Relaxed structures: Si2CGe

One point defect at a time was put into Si2CGe: Si vacancy (4-fold site); O interstitial. The perfect cell has 28 atoms. Its lattice was held, and the atoms relaxed.

Si2CGe (R3m), relaxed in r2SCAN (VASP):
{"group": "R3m", "cell": {"a": 3.454, "c": 17.649}, "sites": [["C", "3a", 0, 0, 0.9988], ["Ge", "3a", 0, 0, 0.4971], ["Si", "3a", 0, 0, 0.3632], ["Si", "3a", 0, 0, 0.8908]]}

Si2CGe (R3m), relaxed in PBEsol (Quantum ESPRESSO):
{"group": "R3m", "cell": {"a": 3.369, "c": 18.009}, "sites": [["C", "3a", 0, 0, 0.9998], ["Ge", "3a", 0, 0, 0.4939], ["Si", "3a", 0, 0, 0.362], ["Si", "3a", 0, 0, 0.8943]]}

A neutral Si vacancy (4-fold site) in Si2CGe (R3m), 28-atom cell, relaxed in r2SCAN (VASP):
{"group": "R3", "cell": {"a": 9.139, "c": 17.649}, "sites": [["C", "3a", 0, 0, 0.4197], ["C", "9b", 0.0489, 0.8078, 0.0972], ["C", "9b", 0.145, 0.4244, 0.4315], ["Ge", "3a", 0, 0, 0.9311], ["Ge", "9b", 0.0334, 0.8479, 0.5975], ["Ge", "9b", 0.1487, 0.4166, 0.9308], ["Si", "3a", 0, 0, 0.0669], ["Si", "9b", 0.0484, 0.8119, 0.7331], ["Si", "9b", 0.0641, 0.8134, 0.2051], ["Si", "9b", 0.1454, 0.4134, 0.5387], ["Si", "9b", 0.1524, 0.4411, 0.0654]]}

A neutral Si vacancy (4-fold site) in Si2CGe (R3m), 28-atom cell, relaxed in PBEsol (Quantum ESPRESSO):
{"group": "R3", "cell": {"a": 8.914, "c": 18.009}, "sites": [["C", "3a", 0, 0, 0.2937], ["C", "9b", 0.0525, 0.2418, 0.9503], ["C", "9b", 0.1428, 0.7163, 0.2841], ["Ge", "3a", 0, 0, 0.7821], ["Ge", "9b", 0.069, 0.2538, 0.4483], ["Ge", "9b", 0.1814, 0.6976, 0.7815], ["Si", "3a", 0, 0, 0.647], ["Si", "9b", 0.0453, 0.2284, 0.3146], ["Si", "9b", 0.0701, 0.2553, 0.8448], ["Si", "9b", 0.1444, 0.7159, 0.6478], ["Si", "9b", 0.1484, 0.7319, 0.1778]]}

A neutral O interstitial in Si2CGe (R3m), 28-atom cell, relaxed in r2SCAN (VASP):
{"group": "R3", "cell": {"a": 9.139, "c": 17.649}, "sites": [["C", "3a", 0, 0, 0.4285], ["C", "9b", 0.0453, 0.8099, 0.0931], ["C", "9b", 0.1198, 0.4, 0.43], ["Ge", "3a", 0, 0, 0.9246], ["Ge", "9b", 0.0436, 0.8037, 0.597], ["Ge", "9b", 0.1444, 0.4322, 0.9323], ["O", "3a", 0, 0, 0.7202], ["Si", "3a", 0, 0, 0.0618], ["Si", "3a", 0, 0, 0.5354], ["Si", "9b", 0.0427, 0.8316, 0.73], ["Si", "9b", 0.0441, 0.8102, 0.1989], ["Si", "9b", 0.135, 0.42, 0.5347], ["Si", "9b", 0.1533, 0.428, 0.0664]]}

A neutral O interstitial in Si2CGe (R3m), 28-atom cell, relaxed in PBEsol (Quantum ESPRESSO):
{"group": "R3", "cell": {"a": 8.914, "c": 18.009}, "sites": [["C", "3a", 0, 0, 0.2846], ["C", "9b", 0.052, 0.2643, 0.9505], ["C", "9b", 0.1388, 0.7069, 0.2891], ["Ge", "3a", 0, 0, 0.7876], ["Ge", "9b", 0.0413, 0.2317, 0.4463], ["Ge", "9b", 0.1326, 0.7088, 0.7821], ["O", "3a", 0, 0, 0.0021], ["Si", "3a", 0, 0, 0.1788], ["Si", "3a", 0, 0, 0.6528], ["Si", "9b", 0.0474, 0.2472, 0.8475], ["Si", "9b", 0.0598, 0.2383, 0.3133], ["Si", "9b", 0.1423, 0.7066, 0.1847], ["Si", "9b", 0.1617, 0.7104, 0.6501]]}
